Relaxed structures: SrPd4In

The amount of K in SrPd4In was varied, by putting it in place of one Sr atom in cells of 48 and 24 atoms. In each cell the atoms and the lattice relaxed.

SrPd4In (F-43m), relaxed in r2SCAN+D3(BJ)-ATM:
{"group": "F-43m", "cell": {"a": 7.645}, "sites": [["In", "4c", 0.25, 0.25, 0.25], ["Pd", "16e", 0.1242, 0.1242, 0.6242], ["Sr", "4a", 0, 0, 0]]}

SrPd4In (F-43m), relaxed in HSEsol:
{"group": "F-43m", "cell": {"a": 7.594}, "sites": [["In", "4c", 0.25, 0.25, 0.25], ["Pd", "16e", 0.1242, 0.1242, 0.6242], ["Sr", "4a", 0, 0, 0]]}

K substituting for Sr in SrPd4In (F-43m), 12.5% K, relaxed in r2SCAN:
{"group": "F-43m", "cell": {"a": 15.341}, "sites": [["In", "16e", 0.1205, 0.1205, 0.1205], ["In", "16e", 0.1258, 0.1258, 0.6258], ["K", "4a", 0, 0, 0], ["Pd", "16e", 0.188, 0.188, 0.812], ["Pd", "16e", 0.188, 0.188, 0.312], ["Pd", "48h", 0.0622, 0.0622, 0.3123], ["Pd", "48h", 0.0625, 0.0625, 0.8113], ["Sr", "4b", 0, 0, 0.5], ["Sr", "24g", 0.0018, 0.25, 0.25]]}

K substituting for Sr in SrPd4In (F-43m), 12.5% K, relaxed in PBEsol:
{"group": "F-43m", "cell": {"a": 15.199}, "sites": [["In", "16e", 0.121, 0.121, 0.121], ["In", "16e", 0.1256, 0.1256, 0.6256], ["K", "4a", 0, 0, 0], ["Pd", "16e", 0.1879, 0.1879, 0.8121], ["Pd", "16e", 0.1879, 0.1879, 0.3121], ["Pd", "48h", 0.0622, 0.0622, 0.3123], ["Pd", "48h", 0.0625, 0.0625, 0.8113], ["Sr", "4b", 0, 0, 0.5], ["Sr", "24g", 0.0015, 0.25, 0.25]]}

K substituting for Sr in SrPd4In (F-43m), 25% K, relaxed in r2SCAN:
{"group": "P-43m", "cell": {"a": 7.667}, "sites": [["In", "4e", 0.243, 0.243, 0.243], ["K", "1a", 0, 0, 0], ["Pd", "4e", 0.3761, 0.3761, 0.6239], ["Pd", "12i", 0.1251, 0.1251, 0.623], ["Sr", "3c", 0, 0.5, 0.5]]}

K substituting for Sr in SrPd4In (F-43m), 25% K, relaxed in PBEsol:
{"group": "P-43m", "cell": {"a": 7.596}, "sites": [["In", "4e", 0.2436, 0.2436, 0.2436], ["K", "1a", 0, 0, 0], ["Pd", "4e", 0.376, 0.376, 0.624], ["Pd", "12i", 0.1251, 0.1251, 0.623], ["Sr", "3c", 0, 0.5, 0.5]]}

K substituting for Sr in SrPd4In (F-43m), 25% K, relaxed in r2SCAN+D3(BJ)-ATM:
{"group": "P-43m", "cell": {"a": 7.638}, "sites": [["In", "4e", 0.2432, 0.2432, 0.2432], ["K", "1a", 0, 0, 0], ["Pd", "4e", 0.3761, 0.3761, 0.6239], ["Pd", "12i", 0.1251, 0.1251, 0.6231], ["Sr", "3c", 0, 0.5, 0.5]]}

K substituting for Sr in SrPd4In (F-43m), 25% K, relaxed in HSE06:
{"group": "P-43m", "cell": {"a": 7.686}, "sites": [["In", "4e", 0.243, 0.243, 0.243], ["K", "1a", 0, 0, 0], ["Pd", "4e", 0.3761, 0.3761, 0.6239], ["Pd", "12i", 0.1253, 0.1253, 0.6227], ["Sr", "3c", 0, 0.5, 0.5]]}

K substituting for Sr in SrPd4In (F-43m), 25% K, relaxed in HSEsol:
{"group": "P-43m", "cell": {"a": 7.587}, "sites": [["In", "4e", 0.2428, 0.2428, 0.2428], ["K", "1a", 0, 0, 0], ["Pd", "4e", 0.3761, 0.3761, 0.6239], ["Pd", "12i", 0.1251, 0.1251, 0.6229], ["Sr", "3c", 0, 0.5, 0.5]]}
